Relaxed structures: SnZrBr6

In SnZrBr6, one Sn atom in 4 was replaced by In or Sb. All runs used one cell of 32 atoms, in which the atoms and the lattice relaxed.

SnZrBr6 (C2/m), relaxed in r2SCAN+D3(BJ):
{"group": "C2/m", "cell": {"a": 6.97, "b": 11.521, "c": 6.887, "beta": 107.0}, "sites": [["Br", "4i", 0.2473, 0, 0.7775], ["Br", "8j", 0.2177, 0.1623, 0.2347], ["Sn", "2d", 0, 0.5, 0.5], ["Zr", "2a", 0, 0, 0]]}

SnZrBr6 (C2/m), relaxed in rVV10:
{"group": "C2/m", "cell": {"a": 7.052, "b": 11.356, "c": 6.939, "beta": 107.08}, "sites": [["Br", "4i", 0.2461, 0.5, 0.2145], ["Br", "8j", 0.2128, 0.1676, 0.2381], ["Sn", "2d", 0, 0.5, 0.5], ["Zr", "2a", 0, 0, 0]]}

SnZrBr6 (C2/m), relaxed in r2SCAN+rVV10:
{"group": "C2/m", "cell": {"a": 6.963, "b": 11.432, "c": 6.874, "beta": 107.03}, "sites": [["Br", "4i", 0.248, 0, 0.7779], ["Br", "8j", 0.2174, 0.1637, 0.2352], ["Sn", "2d", 0, 0.5, 0.5], ["Zr", "2a", 0, 0, 0]]}

SnZrBr6 (C2/m), relaxed in HSE06+D3(BJ):
{"group": "C2/m", "cell": {"a": 6.933, "b": 11.275, "c": 6.82, "beta": 107.04}, "sites": [["Br", "4i", 0.2498, 0.5, 0.2192], ["Br", "8j", 0.2148, 0.1652, 0.2366], ["Sn", "2d", 0, 0.5, 0.5], ["Zr", "2a", 0, 0, 0]]}

In substituting for Sn in SnZrBr6 (C2/m), 1 in 4, spin-polarized, relaxed in r2SCAN+D3(BJ):
{"group": "C2/m", "cell": {"a": 17.134, "b": 11.534, "c": 13.419, "beta": 127.69}, "sites": [["Br", "4i", 0.0533, 0, 0.6922], ["Br", "4i", 0.0553, 0.5, 0.1936], ["Br", "4i", 0.1946, 0.5, 0.5574], ["Br", "4i", 0.1986, 0, 0.0644], ["Br", "8j", 0.0691, 0.3404, 0.6965], ["Br", "8j", 0.0745, 0.1628, 0.2077], ["Br", "8j", 0.1749, 0.3371, 0.0386], ["Br", "8j", 0.1771, 0.1619, 0.5454], ["In", "2d", 0, 0.5, 0.5], ["Sn", "2a", 0, 0, 0], ["Sn", "4i", 0.2488, 0, 0.7513], ["Zr", "4i", 0.123, 0.5, 0.8712], ["Zr", "4i", 0.1273, 0, 0.3765]]}

In substituting for Sn in SnZrBr6 (C2/m), 1 in 4, spin-polarized, relaxed in rVV10:
{"group": "C2/m", "cell": {"a": 17.316, "b": 11.364, "c": 13.53, "beta": 127.51}, "sites": [["Br", "4i", 0.0555, 0, 0.6993], ["Br", "4i", 0.0557, 0.5, 0.1965], ["Br", "4i", 0.1942, 0.5, 0.5516], ["Br", "4i", 0.1974, 0, 0.0595], ["Br", "8j", 0.0728, 0.3344, 0.7006], ["Br", "8j", 0.0776, 0.1683, 0.209], ["Br", "8j", 0.1727, 0.1674, 0.5429], ["Br", "8j", 0.1727, 0.3316, 0.0383], ["In", "2d", 0, 0.5, 0.5], ["Sn", "2a", 0, 0, 0], ["Sn", "4i", 0.2484, 0, 0.7503], ["Zr", "4i", 0.1234, 0.5, 0.8725], ["Zr", "4i", 0.1268, 0, 0.3759]]}

In substituting for Sn in SnZrBr6 (C2/m), 1 in 4, spin-polarized, relaxed in r2SCAN+rVV10:
{"group": "C2/m", "cell": {"a": 17.109, "b": 11.442, "c": 13.391, "beta": 127.65}, "sites": [["Br", "4i", 0.0536, 0, 0.6932], ["Br", "4i", 0.0557, 0.5, 0.1944], ["Br", "4i", 0.194, 0.5, 0.5565], ["Br", "4i", 0.1983, 0, 0.0638], ["Br", "8j", 0.0694, 0.339, 0.6966], ["Br", "8j", 0.0752, 0.1643, 0.2078], ["Br", "8j", 0.1745, 0.3357, 0.0386], ["Br", "8j", 0.1768, 0.1633, 0.5453], ["In", "2d", 0, 0.5, 0.5], ["Sn", "2a", 0, 0, 0], ["Sn", "4i", 0.2489, 0, 0.7514], ["Zr", "4i", 0.1229, 0.5, 0.8711], ["Zr", "4i", 0.1274, 0, 0.3765]]}

In substituting for Sn in SnZrBr6 (C2/m), 1 in 4, spin-polarized, relaxed in HSE06+D3(BJ):
{"group": "C2/m", "cell": {"a": 16.999, "b": 11.28, "c": 13.294, "beta": 127.5}, "sites": [["Br", "4i", 0.0543, 0, 0.6962], ["Br", "4i", 0.0556, 0.5, 0.1945], ["Br", "4i", 0.1937, 0.5, 0.554], ["Br", "4i", 0.1983, 0, 0.063], ["Br", "8j", 0.0708, 0.3373, 0.6979], ["Br", "8j", 0.077, 0.1659, 0.2088], ["Br", "8j", 0.1734, 0.334, 0.0379], ["Br", "8j", 0.1747, 0.1649, 0.544], ["In", "2d", 0, 0.5, 0.5], ["Sn", "2a", 0, 0, 0], ["Sn", "4i", 0.2485, 0, 0.751], ["Zr", "4i", 0.123, 0.5, 0.8714], ["Zr", "4i", 0.1273, 0, 0.3763]]}

Sb substituting for Sn in SnZrBr6 (C2/m), 1 in 4, spin-polarized, relaxed in r2SCAN+D3(BJ):
{"group": "C2/m", "cell": {"a": 17.498, "b": 11.524, "c": 13.447, "beta": 127.77}, "sites": [["Br", "4i", 0.0459, 0.5, 0.1905], ["Br", "4i", 0.0687, 0, 0.7089], ["Br", "4i", 0.2013, 0, 0.0751], ["Br", "4i", 0.2129, 0.5, 0.5547], ["Br", "8j", 0.0648, 0.1638, 0.2037], ["Br", "8j", 0.0725, 0.3391, 0.697], ["Br", "8j", 0.1592, 0.163, 0.5387], ["Br", "8j", 0.1805, 0.3372, 0.0407], ["Sb", "2d", 0, 0.5, 0.5], ["Sn", "2a", 0, 0, 0], ["Sn", "4i", 0.2444, 0, 0.7435], ["Zr", "4i", 0.1157, 0, 0.371], ["Zr", "4i", 0.1272, 0.5, 0.8755]]}

Sb substituting for Sn in SnZrBr6 (C2/m), 1 in 4, spin-polarized, relaxed in rVV10:
{"group": "C2/m", "cell": {"a": 17.567, "b": 11.343, "c": 13.546, "beta": 127.62}, "sites": [["Br", "4i", 0.0491, 0.5, 0.1899], ["Br", "4i", 0.0673, 0, 0.7153], ["Br", "4i", 0.2021, 0, 0.0734], ["Br", "4i", 0.2052, 0.5, 0.5417], ["Br", "8j", 0.0716, 0.3341, 0.6982], ["Br", "8j", 0.0733, 0.1693, 0.2074], ["Br", "8j", 0.1584, 0.1687, 0.538], ["Br", "8j", 0.177, 0.3313, 0.0394], ["Sb", "2d", 0, 0.5, 0.5], ["Sn", "2a", 0, 0, 0], ["Sn", "4i", 0.2449, 0, 0.7436], ["Zr", "4i", 0.1189, 0, 0.3724], ["Zr", "4i", 0.1256, 0.5, 0.876]]}

Sb substituting for Sn in SnZrBr6 (C2/m), 1 in 4, spin-polarized, relaxed in r2SCAN+rVV10:
{"group": "C2/m", "cell": {"a": 17.465, "b": 11.429, "c": 13.412, "beta": 127.68}, "sites": [["Br", "4i", 0.0463, 0.5, 0.1912], ["Br", "4i", 0.0687, 0, 0.7092], ["Br", "4i", 0.2008, 0, 0.0743], ["Br", "4i", 0.2125, 0.5, 0.5549], ["Br", "8j", 0.0652, 0.1654, 0.2037], ["Br", "8j", 0.0731, 0.3376, 0.6974], ["Br", "8j", 0.1594, 0.1645, 0.5386], ["Br", "8j", 0.18, 0.3358, 0.0408], ["Sb", "2d", 0, 0.5, 0.5], ["Sn", "2a", 0, 0, 0], ["Sn", "4i", 0.2449, 0, 0.7437], ["Zr", "4i", 0.1159, 0, 0.371], ["Zr", "4i", 0.1274, 0.5, 0.8757]]}

Sb substituting for Sn in SnZrBr6 (C2/m), 1 in 4, spin-polarized, relaxed in HSE06+D3(BJ):
{"group": "C2/m", "cell": {"a": 17.311, "b": 11.263, "c": 13.296, "beta": 127.49}, "sites": [["Br", "4i", 0.0481, 0.5, 0.1939], ["Br", "4i", 0.0678, 0, 0.7094], ["Br", "4i", 0.2012, 0, 0.0737], ["Br", "4i", 0.2119, 0.5, 0.5557], ["Br", "8j", 0.0673, 0.1673, 0.2047], ["Br", "8j", 0.074, 0.3362, 0.6976], ["Br", "8j", 0.1601, 0.1663, 0.5386], ["Br", "8j", 0.1777, 0.3342, 0.0394], ["Sb", "2d", 0, 0.5, 0.5], ["Sn", "2a", 0, 0, 0], ["Sn", "4i", 0.2464, 0, 0.7443], ["Zr", "4i", 0.1163, 0, 0.3712], ["Zr", "4i", 0.1268, 0.5, 0.875]]}
